Computed properties of GaAl3P2Bi2 (R3m)

GaAl3P2Bi2 was modelled from GaAl3P2Sb2 (R3m; itself made from AlSb by substitution) by replacing Sb by Bi.

We optimised the atoms and lattice with plane-wave r2SCAN in our DFT code, keeping the symmetry. For comparison we relaxed it with PBEsol (our DFT code), the machine-learned potential SevenNet-0 and LDA (VASP).

Computing times, on virtual CPUs of a shared AMD EPYC server
Method | k-points | One run
r2SCAN (our DFT code) | 7×7×7 | 79 s on 1 CPU
r2SCAN (VASP) | 7×7×7 | not given
PBEsol (our DFT code) | 7×7×7 | 42 s on 1 CPU
LDA (VASP) | 7×7×7 | not given
r2SCAN+SOC (our DFT code) | 7×7×7 | 1.7 min on 1 CPU
HSE06 (our DFT code) | 4×4×4 | 66 s on 2 CPUs
SevenNet-0 | n/a | under 1 s on 1 CPU
One run is the wall time to compute the 8-atom cell from scratch, at fixed geometry with those k-points, plus any analysis of its bands, orbitals and charges, which differs between methods. Semilocal runs correct the energies, forces and stresses of HSE06 (our DFT code) for a coarse k-mesh, and a single run's time leaves them out.

The formation energy's elemental references include orthorhombic P.

The crystal is trigonal (R3m). Its primitive cell in POSCAR format:
GaAl3P2Bi2
1.0
2.088 3.6165 0
2.088 -3.6165 0
-2.088 1.2055 -13.7307
Al P Ga Bi
3 2 1 2
Direct
0.9996 0.9992 0.9987
0.7401 0.4802 0.2203
0.4998 0.9996 0.4993
0.6826 0.3652 0.0478
0.9421 0.8841 0.8262
0.2592 0.5184 0.7776
0.4338 0.8676 0.3013
0.1929 0.3858 0.5787

Property | r2SCAN | PBEsol | SevenNet-0 | LDA
Formation energy (eV/atom) | −0.197 | −0.082 | −0.144 | −0.085
Volume per atom (Å³) | 25.92 | 25.71 | 26.42 | 25.36
Bulk modulus (GPa) | n/a | 55 | 45 | n/a
Shear modulus (GPa) | n/a | 26 | 17 | n/a
Debye temperature from elasticity (K) | n/a | 256 | 210 | n/a
Highest TO phonon at Γ (cm⁻¹) | 426 | 413 | 427 | n/a

It has no band gap in r2SCAN. It has none in HSE06 either. The hybrid r2SCANh in our DFT code has no result, as its electronic state failed the program's own checks.

At 0 K, r2SCAN finds no imaginary vibration at the zone centre.